Relaxed structures: Y3SeS2

In Y3SeS2, every Y atom was replaced by La or Lu. Each began in the structure of Y3SeS2, and the atoms and the lattice relaxed within its symmetry.

Y3SeS2 (P-3m1), relaxed in optB88-vdW (VASP):
{"group": "P-3m1", "cell": {"a": 3.963, "c": 9.709}, "sites": [["S", "2d", "1/3", "2/3", 0.8387], ["Se", "1b", 0, 0, 0.5], ["Y", "1a", 0, 0, 0], ["Y", "2d", "1/3", "2/3", 0.3173]]}

Y3SeS2 (P-3m1), relaxed in GAM (VASP):
{"group": "P-3m1", "cell": {"a": 3.997, "c": 9.822}, "sites": [["S", "2d", "1/3", "2/3", 0.8393], ["Se", "1b", 0, 0, 0.5], ["Y", "1a", 0, 0, 0], ["Y", "2d", "1/3", "2/3", 0.3122]]}

Y3SeS2 (P-3m1), relaxed in HISS (our DFT code):
{"group": "P-3m1", "cell": {"a": 3.942, "c": 9.683}, "sites": [["S", "2d", "1/3", "2/3", 0.8385], ["Se", "1b", 0, 0, 0.5], ["Y", "1a", 0, 0, 0], ["Y", "2d", "1/3", "2/3", 0.3167]]}

La3SeS2 (P-3m1), relaxed in optB88-vdW (VASP):
{"group": "P-3m1", "cell": {"a": 4.21, "c": 10.313}, "sites": [["La", "1a", 0, 0, 0], ["La", "2d", "1/3", "2/3", 0.3211], ["S", "2d", "1/3", "2/3", 0.8379], ["Se", "1b", 0, 0, 0.5]]}

La3SeS2 (P-3m1), relaxed in GAM (VASP):
{"group": "P-3m1", "cell": {"a": 4.283, "c": 10.518}, "sites": [["La", "1a", 0, 0, 0], ["La", "2d", "1/3", "2/3", 0.3194], ["S", "2d", "1/3", "2/3", 0.8381], ["Se", "1b", 0, 0, 0.5]]}

La3SeS2 (P-3m1), relaxed in r2SCAN+SOC (our DFT code):
{"group": "P-3m1", "cell": {"a": 4.216, "c": 10.322}, "sites": [["La", "1a", 0, 0, 0], ["La", "2d", "1/3", "2/3", 0.3212], ["S", "2d", "1/3", "2/3", 0.8377], ["Se", "1b", 0, 0, 0.5]]}

La3SeS2 (P-3m1), relaxed in HSE06 (our DFT code):
{"group": "P-3m1", "cell": {"a": 4.194, "c": 10.273}, "sites": [["La", "1a", 0, 0, 0], ["La", "2d", "1/3", "2/3", 0.32], ["S", "2d", "1/3", "2/3", 0.8378], ["Se", "1b", 0, 0, 0.5]]}

La3SeS2 (P-3m1), relaxed in HISS (our DFT code):
{"group": "P-3m1", "cell": {"a": 4.198, "c": 10.282}, "sites": [["La", "1a", 0, 0, 0], ["La", "2d", "1/3", "2/3", 0.3201], ["S", "2d", "1/3", "2/3", 0.8377], ["Se", "1b", 0, 0, 0.5]]}

Lu3SeS2 (P-3m1), relaxed in PBEsol (our DFT code):
{"group": "P-3m1", "cell": {"a": 3.811, "c": 9.338}, "sites": [["Lu", "1a", 0, 0, 0], ["Lu", "2d", "1/3", "2/3", 0.3147], ["S", "2d", "1/3", "2/3", 0.8395], ["Se", "1b", 0, 0, 0.5]]}

Lu3SeS2 (P-3m1), relaxed in optB88-vdW (VASP):
{"group": "P-3m1", "cell": {"a": 3.867, "c": 9.452}, "sites": [["Lu", "1a", 0, 0, 0], ["Lu", "2d", "1/3", "2/3", 0.3144], ["S", "2d", "1/3", "2/3", 0.8394], ["Se", "1b", 0, 0, 0.5]]}

Lu3SeS2 (P-3m1), relaxed in GAM (VASP):
{"group": "P-3m1", "cell": {"a": 3.93, "c": 9.677}, "sites": [["Lu", "1a", 0, 0, 0], ["Lu", "2d", "1/3", "2/3", 0.3091], ["S", "2d", "1/3", "2/3", 0.8404], ["Se", "1b", 0, 0, 0.5]]}

Lu3SeS2 (P-3m1), relaxed in r2SCAN+SOC (our DFT code):
{"group": "P-3m1", "cell": {"a": 3.848, "c": 9.424}, "sites": [["Lu", "1a", 0, 0, 0], ["Lu", "2d", "1/3", "2/3", 0.3143], ["S", "2d", "1/3", "2/3", 0.8392], ["Se", "1b", 0, 0, 0.5]]}

Lu3SeS2 (P-3m1), relaxed in HSE06 (our DFT code):
{"group": "P-3m1", "cell": {"a": 3.859, "c": 9.47}, "sites": [["Lu", "1a", 0, 0, 0], ["Lu", "2d", "1/3", "2/3", 0.3138], ["S", "2d", "1/3", "2/3", 0.8394], ["Se", "1b", 0, 0, 0.5]]}

Lu3SeS2 (P-3m1), relaxed in HISS (our DFT code):
{"group": "P-3m1", "cell": {"a": 3.851, "c": 9.458}, "sites": [["Lu", "1a", 0, 0, 0], ["Lu", "2d", "1/3", "2/3", 0.3139], ["S", "2d", "1/3", "2/3", 0.8393], ["Se", "1b", 0, 0, 0.5]]}

La3SeS2 (P-3m1), held on the lattice of Y3SeS2, relaxed in r2SCAN (our DFT code):
{"group": "P-3m1", "cell": {"a": 3.963, "c": 9.711}, "sites": [["La", "1a", 0, 0, 0], ["La", "2d", "1/3", "2/3", 0.3222], ["S", "2d", "1/3", "2/3", 0.8378], ["Se", "1b", 0, 0, 0.5]]}

La3SeS2 (P-3m1), held on the lattice of Y3SeS2, relaxed in PBEsol (our DFT code):
{"group": "P-3m1", "cell": {"a": 3.914, "c": 9.597}, "sites": [["La", "1a", 0, 0, 0], ["La", "2d", "1/3", "2/3", 0.3222], ["S", "2d", "1/3", "2/3", 0.8379], ["Se", "1b", 0, 0, 0.5]]}

La3SeS2 (P-3m1), held on the lattice of Y3SeS2, relaxed in optB88-vdW (VASP):
{"group": "P-3m1", "cell": {"a": 3.963, "c": 9.709}, "sites": [["La", "1a", 0, 0, 0], ["La", "2d", "1/3", "2/3", 0.322], ["S", "2d", "1/3", "2/3", 0.838], ["Se", "1b", 0, 0, 0.5]]}

La3SeS2 (P-3m1), held on the lattice of Y3SeS2, relaxed in GAM (VASP):
{"group": "P-3m1", "cell": {"a": 3.997, "c": 9.822}, "sites": [["La", "1a", 0, 0, 0], ["La", "2d", "1/3", "2/3", 0.3211], ["S", "2d", "1/3", "2/3", 0.8381], ["Se", "1b", 0, 0, 0.5]]}

La3SeS2 (P-3m1), held on the lattice of Y3SeS2, relaxed in r2SCAN+SOC (our DFT code):
{"group": "P-3m1", "cell": {"a": 3.963, "c": 9.709}, "sites": [["La", "1a", 0, 0, 0], ["La", "2d", "1/3", "2/3", 0.3222], ["S", "2d", "1/3", "2/3", 0.8378], ["Se", "1b", 0, 0, 0.5]]}

La3SeS2 (P-3m1), held on the lattice of Y3SeS2, relaxed in HSE06 (our DFT code):
{"group": "P-3m1", "cell": {"a": 3.946, "c": 9.679}, "sites": [["La", "1a", 0, 0, 0], ["La", "2d", "1/3", "2/3", 0.3215], ["S", "2d", "1/3", "2/3", 0.8379], ["Se", "1b", 0, 0, 0.5]]}

La3SeS2 (P-3m1), held on the lattice of Y3SeS2, relaxed in HISS (our DFT code):
{"group": "P-3m1", "cell": {"a": 3.942, "c": 9.678}, "sites": [["La", "1a", 0, 0, 0], ["La", "2d", "1/3", "2/3", 0.3216], ["S", "2d", "1/3", "2/3", 0.8378], ["Se", "1b", 0, 0, 0.5]]}
